Relaxed structures: HfSn3O8

In HfSn3O8, a fraction x of the Sn atoms was replaced by Ge. Every composition used one cell of 12 atoms with 3 of these sites, and the atoms and the lattice relaxed.

HfGe3O8 (C2/m), relaxed in LDA (VASP):
{"group": "C2/m", "cell": {"a": 8.905, "b": 5.952, "c": 4.491, "beta": 91.03}, "sites": [["Ge", "2b", 0, 0.5, 0], ["Ge", "4f", 0.25, 0.25, 0.5], ["Hf", "2a", 0, 0, 0], ["O", "4i", 0.1525, 0, 0.6649], ["O", "4i", 0.1573, 0.5, 0.7106], ["O", "8j", 0.1006, 0.2672, 0.202]]}
